Relaxed structures: Hf3Ge2

In Hf3Ge2, one Hf atom in 18 (4-fold site) was replaced by Sr, Sn or Sb. All runs used one cell of 30 atoms, in which the atoms and the lattice relaxed.

Sr substituting for Hf (4-fold site) in Hf3Ge2 (P4/mbm), 1 in 18, relaxed in r2SCAN:
{"group": "P4/m", "cell": {"a": 7.199, "c": 11.112}, "sites": [["Ge", "4j", 0.1349, 0.3781, 0], ["Ge", "8l", 0.1298, 0.3669, 0.3337], ["Hf", "1c", 0.5, 0.5, 0], ["Hf", "2g", 0, 0, 0.3497], ["Hf", "2h", 0.5, 0.5, 0.3294], ["Hf", "4k", 0.1717, 0.6671, 0.5], ["Hf", "8l", 0.1755, 0.6625, 0.1684], ["Sr", "1a", 0, 0, 0]]}

Sr substituting for Hf (4-fold site) in Hf3Ge2 (P4/mbm), 1 in 18, relaxed in PBEsol:
{"group": "P4/m", "cell": {"a": 7.159, "c": 10.967}, "sites": [["Ge", "4j", 0.1339, 0.3783, 0], ["Ge", "8l", 0.1289, 0.3675, 0.3338], ["Hf", "1c", 0.5, 0.5, 0], ["Hf", "2g", 0, 0, 0.3472], ["Hf", "2h", 0.5, 0.5, 0.3302], ["Hf", "4k", 0.1722, 0.6679, 0.5], ["Hf", "8l", 0.176, 0.6638, 0.1683], ["Sr", "1a", 0, 0, 0]]}

Sn substituting for Hf (4-fold site) in Hf3Ge2 (P4/mbm), 1 in 18, relaxed in r2SCAN:
{"group": "P4/m", "cell": {"a": 7.131, "c": 11.065}, "sites": [["Ge", "4j", 0.1349, 0.3804, 0], ["Ge", "8l", 0.1311, 0.368, 0.3326], ["Hf", "1c", 0.5, 0.5, 0], ["Hf", "2g", 0, 0, 0.3415], ["Hf", "2h", 0.5, 0.5, 0.329], ["Hf", "4k", 0.1694, 0.6686, 0.5], ["Hf", "8l", 0.1709, 0.6675, 0.1656], ["Sn", "1a", 0, 0, 0]]}

Sn substituting for Hf (4-fold site) in Hf3Ge2 (P4/mbm), 1 in 18, relaxed in PBEsol:
{"group": "P4/m", "cell": {"a": 7.096, "c": 10.942}, "sites": [["Ge", "4j", 0.135, 0.3807, 0], ["Ge", "8l", 0.131, 0.3685, 0.3328], ["Hf", "1c", 0.5, 0.5, 0], ["Hf", "2g", 0, 0, 0.3398], ["Hf", "2h", 0.5, 0.5, 0.3295], ["Hf", "4k", 0.1694, 0.6694, 0.5], ["Hf", "8l", 0.1708, 0.6683, 0.1658], ["Sn", "1a", 0, 0, 0]]}

Sb substituting for Hf (4-fold site) in Hf3Ge2 (P4/mbm), 1 in 18, relaxed in r2SCAN:
{"group": "P4/m", "cell": {"a": 7.145, "c": 11.044}, "sites": [["Ge", "4j", 0.1352, 0.3829, 0], ["Ge", "8l", 0.1311, 0.3681, 0.3325], ["Hf", "1c", 0.5, 0.5, 0], ["Hf", "2g", 0, 0, 0.3396], ["Hf", "2h", 0.5, 0.5, 0.3277], ["Hf", "4k", 0.1688, 0.6694, 0.5], ["Hf", "8l", 0.1714, 0.6677, 0.1651], ["Sb", "1a", 0, 0, 0]]}

Sb substituting for Hf (4-fold site) in Hf3Ge2 (P4/mbm), 1 in 18, relaxed in PBEsol:
{"group": "P4/m", "cell": {"a": 7.111, "c": 10.915}, "sites": [["Ge", "4j", 0.1353, 0.3827, 0], ["Ge", "8l", 0.131, 0.3686, 0.3328], ["Hf", "1c", 0.5, 0.5, 0], ["Hf", "2g", 0, 0, 0.3384], ["Hf", "2h", 0.5, 0.5, 0.3284], ["Hf", "4k", 0.169, 0.6698, 0.5], ["Hf", "8l", 0.1713, 0.6685, 0.1653], ["Sb", "1a", 0, 0, 0]]}
